Relaxed structures: Sc4CuC2Sb

One point defect at a time was put into Sc4CuC2Sb: C vacancy; Sc vacancy (site 2 of 2); Sb-on-Cu antisite. The perfect cell has 32 atoms. Its lattice was held, and the atoms relaxed.

Sc4CuC2Sb (P-6m2), relaxed in r2SCAN:
{"group": "P-6m2", "cell": {"a": 3.401, "c": 13.483}, "sites": [["C", "2i", "2/3", "1/3", 0.2358], ["Cu", "1a", 0, 0, 0], ["Sb", "1d", "1/3", "2/3", 0.5], ["Sc", "2g", 0, 0, 0.3228], ["Sc", "2h", "1/3", "2/3", 0.1447]]}

Sc4CuC2Sb (P-6m2), relaxed in PBEsol:
{"group": "P-6m2", "cell": {"a": 3.359, "c": 13.441}, "sites": [["C", "2h", "1/3", "2/3", 0.2359], ["Cu", "1a", 0, 0, 0], ["Sb", "1f", "2/3", "1/3", 0.5], ["Sc", "2g", 0, 0, 0.3231], ["Sc", "2i", "2/3", "1/3", 0.1453]]}

Sc4CuC2Sb (P-6m2), relaxed in r2SCAN+SOC:
{"group": "P-6m2", "cell": {"a": 3.402, "c": 13.48}, "sites": [["C", "2i", "2/3", "1/3", 0.2359], ["Cu", "1a", 0, 0, 0], ["Sb", "1d", "1/3", "2/3", 0.5], ["Sc", "2g", 0, 0, 0.3228], ["Sc", "2h", "1/3", "2/3", 0.1448]]}

A neutral C vacancy in Sc4CuC2Sb (P-6m2), 32-atom cell, relaxed in r2SCAN:
{"group": "P3m1", "cell": {"a": 6.803, "c": 13.483}, "sites": [["C", "1a", 0, 0, 0.7606], ["C", "3d", 0.0013, 0.5007, 0.7625], ["C", "3d", 0.0018, 0.5009, 0.2379], ["Cu", "1c", "2/3", "1/3", 0.9997], ["Cu", "3d", 0.1305, 0.2611, 0.0039], ["Sb", "1b", "1/3", "2/3", 0.5008], ["Sb", "3d", 0.3299, 0.165, 0.4986], ["Sc", "1b", "1/3", "2/3", 0.1372], ["Sc", "1b", "1/3", "2/3", 0.8603], ["Sc", "1c", "2/3", "1/3", 0.3264], ["Sc", "1c", "2/3", "1/3", 0.6754], ["Sc", "3d", 0.1674, 0.3347, 0.6754], ["Sc", "3d", 0.1751, 0.3503, 0.3257], ["Sc", "3d", 0.3341, 0.1671, 0.8516], ["Sc", "3d", 0.3497, 0.1748, 0.1456]]}

A neutral C vacancy in Sc4CuC2Sb (P-6m2), 32-atom cell, relaxed in PBEsol:
{"group": "P3m1", "cell": {"a": 6.718, "c": 13.441}, "sites": [["C", "1a", 0, 0, 0.7614], ["C", "3d", 0.001, 0.5005, 0.2372], ["C", "3d", 0.0013, 0.5007, 0.7629], ["Cu", "1c", "2/3", "1/3", 0.9996], ["Cu", "3d", 0.1344, 0.2687, 0.0035], ["Sb", "1b", "1/3", "2/3", 0.5009], ["Sb", "3d", 0.3308, 0.1654, 0.4988], ["Sc", "1b", "1/3", "2/3", 0.1376], ["Sc", "1b", "1/3", "2/3", 0.8595], ["Sc", "1c", "2/3", "1/3", 0.3264], ["Sc", "1c", "2/3", "1/3", 0.6756], ["Sc", "3d", 0.1673, 0.3346, 0.6756], ["Sc", "3d", 0.1746, 0.3492, 0.3253], ["Sc", "3d", 0.3338, 0.1669, 0.8516], ["Sc", "3d", 0.3481, 0.174, 0.1461]]}

A neutral C vacancy in Sc4CuC2Sb (P-6m2), 32-atom cell, relaxed in r2SCAN+SOC:
{"group": "P3m1", "cell": {"a": 6.804, "c": 13.48}, "sites": [["C", "1b", "1/3", "2/3", 0.7605], ["C", "3d", 0.3347, 0.1673, 0.7624], ["C", "3d", 0.3352, 0.1676, 0.238], ["Cu", "1a", 0, 0, 0.9998], ["Cu", "3d", 0.0723, 0.5361, 0.0039], ["Sb", "1c", "2/3", "1/3", 0.5008], ["Sb", "3d", 0.1684, 0.3367, 0.4986], ["Sc", "1a", 0, 0, 0.3264], ["Sc", "1a", 0, 0, 0.6753], ["Sc", "1c", "2/3", "1/3", 0.1372], ["Sc", "1c", "2/3", "1/3", 0.8602], ["Sc", "3d", 0.1585, 0.3169, 0.1456], ["Sc", "3d", 0.1663, 0.3325, 0.8516], ["Sc", "3d", 0.5007, 0.0014, 0.6753], ["Sc", "3d", 0.5085, 0.0169, 0.3258]]}

A neutral Sc vacancy (site 2 of 2) in Sc4CuC2Sb (P-6m2), 32-atom cell, relaxed in r2SCAN:
{"group": "P3m1", "cell": {"a": 6.803, "c": 13.483}, "sites": [["C", "1c", "2/3", "1/3", 0.228], ["C", "1c", "2/3", "1/3", 0.7679], ["C", "3d", 0.1675, 0.3349, 0.7648], ["C", "3d", 0.1765, 0.3529, 0.2356], ["Cu", "1b", "1/3", "2/3", 0.9966], ["Cu", "3d", 0.2433, 0.1217, 0.0163], ["Sb", "1a", 0, 0, 0.4981], ["Sb", "3d", 0.5029, 0.0058, 0.4985], ["Sc", "1a", 0, 0, 0.8476], ["Sc", "1b", "1/3", "2/3", 0.3256], ["Sc", "1b", "1/3", "2/3", 0.6778], ["Sc", "3d", 0.0069, 0.5034, 0.1434], ["Sc", "3d", 0.3222, 0.1611, 0.3116], ["Sc", "3d", 0.3351, 0.1675, 0.6759], ["Sc", "3d", 0.5022, 0.0045, 0.858]]}

A neutral Sc vacancy (site 2 of 2) in Sc4CuC2Sb (P-6m2), 32-atom cell, relaxed in PBEsol:
{"group": "P3m1", "cell": {"a": 6.718, "c": 13.441}, "sites": [["C", "1c", "2/3", "1/3", 0.2285], ["C", "1c", "2/3", "1/3", 0.7677], ["C", "3d", 0.1676, 0.3352, 0.7652], ["C", "3d", 0.1761, 0.3522, 0.2351], ["Cu", "1b", "1/3", "2/3", 0.9971], ["Cu", "3d", 0.2457, 0.1228, 0.0169], ["Sb", "1a", 0, 0, 0.498], ["Sb", "3d", 0.5022, 0.0045, 0.4982], ["Sc", "1a", 0, 0, 0.8482], ["Sc", "1b", "1/3", "2/3", 0.3248], ["Sc", "1b", "1/3", "2/3", 0.6778], ["Sc", "3d", 0.0061, 0.503, 0.1428], ["Sc", "3d", 0.3233, 0.1617, 0.312], ["Sc", "3d", 0.335, 0.1675, 0.6763], ["Sc", "3d", 0.5023, 0.0045, 0.8577]]}

A neutral Sc vacancy (site 2 of 2) in Sc4CuC2Sb (P-6m2), 32-atom cell, relaxed in r2SCAN+SOC:
{"group": "P3m1", "cell": {"a": 6.804, "c": 13.48}, "sites": [["C", "1c", "2/3", "1/3", 0.228], ["C", "1c", "2/3", "1/3", 0.7679], ["C", "3d", 0.1674, 0.3349, 0.7648], ["C", "3d", 0.1765, 0.3529, 0.2357], ["Cu", "1b", "1/3", "2/3", 0.9966], ["Cu", "3d", 0.2433, 0.1217, 0.0163], ["Sb", "1a", 0, 0, 0.4981], ["Sb", "3d", 0.5029, 0.0058, 0.4985], ["Sc", "1a", 0, 0, 0.8476], ["Sc", "1b", "1/3", "2/3", 0.3257], ["Sc", "1b", "1/3", "2/3", 0.6778], ["Sc", "3d", 0.0069, 0.5034, 0.1434], ["Sc", "3d", 0.3223, 0.1611, 0.3116], ["Sc", "3d", 0.3351, 0.1675, 0.6759], ["Sc", "3d", 0.5022, 0.0045, 0.858]]}

A neutral Sb-on-Cu antisite in Sc4CuC2Sb (P-6m2), 32-atom cell, relaxed in r2SCAN:
{"group": "P-6m2", "cell": {"a": 6.803, "c": 13.483}, "sites": [["C", "2h", "1/3", "2/3", 0.2435], ["C", "6n", 0.3363, 0.1681, 0.2401], ["Cu", "3j", 0.0821, 0.5411, 0], ["Sb", "1a", 0, 0, 0], ["Sb", "1f", "2/3", "1/3", 0.5], ["Sb", "3k", 0.1667, 0.3333, 0.5], ["Sc", "2g", 0, 0, 0.3294], ["Sc", "2i", "2/3", "1/3", 0.1457], ["Sc", "6n", 0.1667, 0.3333, 0.1553], ["Sc", "6n", 0.5011, 0.0022, 0.3286]]}

A neutral Sb-on-Cu antisite in Sc4CuC2Sb (P-6m2), 32-atom cell, relaxed in PBEsol:
{"group": "P-6m2", "cell": {"a": 6.718, "c": 13.441}, "sites": [["C", "2h", "1/3", "2/3", 0.2435], ["C", "6n", 0.3365, 0.1683, 0.2399], ["Cu", "3j", 0.0784, 0.5392, 0], ["Sb", "1a", 0, 0, 0], ["Sb", "1f", "2/3", "1/3", 0.5], ["Sb", "3k", 0.1666, 0.3332, 0.5], ["Sc", "2g", 0, 0, 0.3289], ["Sc", "2i", "2/3", "1/3", 0.1457], ["Sc", "6n", 0.1668, 0.3336, 0.1555], ["Sc", "6n", 0.5012, 0.0023, 0.3285]]}

A neutral Sb-on-Cu antisite in Sc4CuC2Sb (P-6m2), 32-atom cell, relaxed in r2SCAN+SOC:
{"group": "P-6m2", "cell": {"a": 6.804, "c": 13.48}, "sites": [["C", "2h", "1/3", "2/3", 0.2435], ["C", "6n", 0.3363, 0.1681, 0.2402], ["Cu", "3j", 0.0822, 0.5411, 0], ["Sb", "1a", 0, 0, 0], ["Sb", "1f", "2/3", "1/3", 0.5], ["Sb", "3k", 0.1667, 0.3334, 0.5], ["Sc", "2g", 0, 0, 0.3296], ["Sc", "2i", "2/3", "1/3", 0.1458], ["Sc", "6n", 0.1667, 0.3333, 0.1554], ["Sc", "6n", 0.5011, 0.0022, 0.3287]]}
